Relaxed structures: Ga2Al2GeO8

In Ga2Al2GeO8, one O atom in 16 (next to 1 Ga and 2 Ge) was replaced by N, F or Cl. All runs used one cell of 26 atoms, in which the atoms and the lattice relaxed.

N substituting for O (next to 1 Ga and 2 Ge) in Ga2Al2GeO8 (C2/m), 1 in 16, spin-polarized, relaxed in r2SCAN:
26
Lattice="-0.0003 -5.8953 -0.0008 5.9782 1.4741 -0.0399 0.6372 -1.4728 7.6269" pbc="T T T"
Ge 5.971 -4.414 -0.025
Ge 5.967 -1.48 -0.028
O 4.822 -2.949 0.493
O 4.796 0.002 0.504
O 0.727 -5.893 1.71
O 0.723 -2.948 1.705
Ga 3.99 -2.947 2.142
Ga 3.986 0.001 2.151
O 2.94 -1.476 2.334
O 2.947 -4.418 2.357
Al 1.128 -4.419 2.779
Al 1.121 -1.475 2.781
O 5.284 -2.946 3.498
O 5.292 0 3.498
O 1.342 -5.893 4.101
O 1.347 -2.949 4.084
Al 5.508 -4.425 4.811
Al 5.501 -1.469 4.811
O 3.691 -4.439 5.218
O 3.683 -1.455 5.202
Ga 2.678 -2.948 5.412
Ga 2.629 -5.894 5.472
O 5.87 -2.942 5.894
O 5.885 -0.006 5.896
N 1.739 -2.947 7.047
O 1.773 -5.892 7.105

N substituting for O (next to 1 Ga and 2 Ge) in Ga2Al2GeO8 (C2/m), 1 in 16, spin-polarized, relaxed in PBEsol:
26
Lattice="-0.0004 -5.911 -0.001 5.9865 1.4781 -0.0319 0.6484 -1.4765 7.6531" pbc="T T T"
Ge 5.983 -4.429 -0.016
Ge 5.978 -1.48 -0.02
O 4.827 -2.956 0.497
O 4.796 0.002 0.51
O 0.732 -5.909 1.722
O 0.727 -2.955 1.716
Ga 4.007 -2.955 2.159
Ga 4.001 0.001 2.169
O 2.952 -1.481 2.346
O 2.959 -4.429 2.368
Al 1.136 -4.431 2.79
Al 1.129 -1.479 2.791
O 5.299 -2.954 3.522
O 5.305 0.001 3.523
O 1.35 -5.909 4.11
O 1.353 -2.957 4.092
Al 5.522 -4.436 4.83
Al 5.515 -1.473 4.833
O 3.701 -4.448 5.241
O 3.691 -1.461 5.224
Ga 2.677 -2.956 5.438
Ga 2.635 -5.91 5.49
O 5.884 -2.95 5.918
O 5.898 -0.005 5.92
O 1.791 -5.908 7.134
N 1.741 -2.955 7.072

F substituting for O (next to 1 Ga and 2 Ge) in Ga2Al2GeO8 (C2/m), 1 in 16, relaxed in r2SCAN:
26
Lattice="-0.0002 -5.9765 -0.0013 5.9797 1.4944 -0.0629 0.6082 -1.4924 7.6534" pbc="T T T"
Ge 5.875 -4.412 -0.023
Ge 5.872 -1.562 -0.024
O 4.73 -2.989 0.481
O 4.835 0.004 0.466
O 0.709 -5.974 1.709
O 0.712 -2.988 1.709
Ga 3.958 0 2.133
Ga 3.925 -2.986 2.162
O 2.92 -4.489 2.377
O 2.911 -1.486 2.363
Al 1.101 -4.488 2.782
Al 1.089 -1.488 2.773
O 5.261 -2.985 3.489
O 5.281 -0.002 3.482
O 1.319 -5.97 4.112
O 1.324 -2.993 4.095
Al 5.509 -4.491 4.795
Al 5.494 -1.485 4.804
O 3.692 -4.515 5.247
O 3.676 -1.46 5.234
Ga 2.718 -2.991 5.316
Ga 2.6 -5.973 5.509
O 5.883 -2.97 5.874
O 5.908 -0.018 5.876
O 1.712 -5.973 7.146
F 1.997 -2.985 7.058

F substituting for O (next to 1 Ga and 2 Ge) in Ga2Al2GeO8 (C2/m), 1 in 16, relaxed in PBEsol:
26
Lattice="-0.0002 -5.9927 -0.0011 5.9921 1.4984 -0.0497 0.6267 -1.4968 7.6766" pbc="T T T"
Ge 5.89 -4.426 -0.011
Ge 5.888 -1.564 -0.012
O 4.737 -2.997 0.491
O 4.843 0.003 0.476
O 0.716 -5.991 1.717
O 0.719 -2.996 1.717
Ga 3.947 -2.994 2.185
Ga 3.981 0 2.157
O 2.937 -4.501 2.389
O 2.927 -1.49 2.375
Al 1.111 -4.5 2.789
Al 1.099 -1.492 2.782
O 5.281 -2.993 3.52
O 5.301 -0.002 3.514
O 1.33 -5.987 4.116
O 1.334 -3.001 4.099
Al 5.531 -4.503 4.825
Al 5.515 -1.49 4.832
O 3.708 -4.527 5.277
Ga 2.728 -2.999 5.327
O 3.692 -1.465 5.265
Ga 2.608 -5.989 5.52
O 5.911 -2.979 5.901
O 5.936 -0.017 5.902
F 1.997 -2.995 7.085
O 1.738 -5.989 7.172

Cl substituting for O (next to 1 Ga and 2 Ge) in Ga2Al2GeO8 (C2/m), 1 in 16, relaxed in r2SCAN:
26
Lattice="0.0062 -5.993 -0.0308 5.9692 1.4915 -0.0991 0.554 -1.459 7.7601" pbc="T T T"
Ge 5.807 -4.41 -0.061
Ge 5.837 -1.556 -0.087
O 4.682 -3.002 0.432
O 4.745 0.099 0.472
O 0.649 -5.965 1.718
O 0.637 -2.993 1.777
Ga 3.887 -2.98 2.127
Ga 3.917 0.034 2.167
O 2.868 -4.475 2.384
O 2.882 -1.472 2.394
Al 1.044 -4.488 2.805
Al 1.043 -1.481 2.81
O 5.202 -2.997 3.47
O 5.256 0.01 3.504
O 1.273 -5.976 4.14
O 1.286 -2.993 4.145
Al 5.466 -4.513 4.79
Al 5.459 -1.478 4.818
O 3.635 -1.411 5.13
O 3.646 -4.58 5.183
Ga 2.772 -2.997 5.222
Ga 2.533 -6.005 5.558
O 5.767 -2.982 5.861
O 5.87 -0.029 5.948
O 1.637 -5.998 7.206
Cl 2.502 -2.895 7.406

Cl substituting for O (next to 1 Ga and 2 Ge) in Ga2Al2GeO8 (C2/m), 1 in 16, relaxed in PBEsol:
26
Lattice="-0.0001 -6.0112 -0.005 5.9894 1.5029 -0.1052 0.5548 -1.4964 7.7716" pbc="T T T"
Ge 5.837 -4.43 -0.056
Ge 5.825 -1.575 -0.059
O 4.676 -3.011 0.44
O 4.79 0.014 0.443
O 0.635 -5.994 1.765
O 0.632 -3.019 1.764
Ga 3.902 -3.004 2.157
Ga 3.934 0.001 2.154
O 2.882 -4.512 2.382
O 2.876 -1.497 2.412
Al 1.054 -4.514 2.824
Al 1.039 -1.495 2.818
O 5.221 -3 3.518
O 5.272 -0.002 3.502
O 1.285 -3.015 4.132
O 1.277 -5.996 4.17
Al 5.491 -4.524 4.816
Al 5.472 -1.484 4.827
O 3.667 -4.583 5.206
Ga 2.768 -3.006 5.221
O 3.647 -1.421 5.193
Ga 2.538 -6.006 5.593
O 5.83 -2.978 5.912
O 5.895 -0.026 5.918
O 1.635 -6 7.253
Cl 2.426 -2.992 7.416
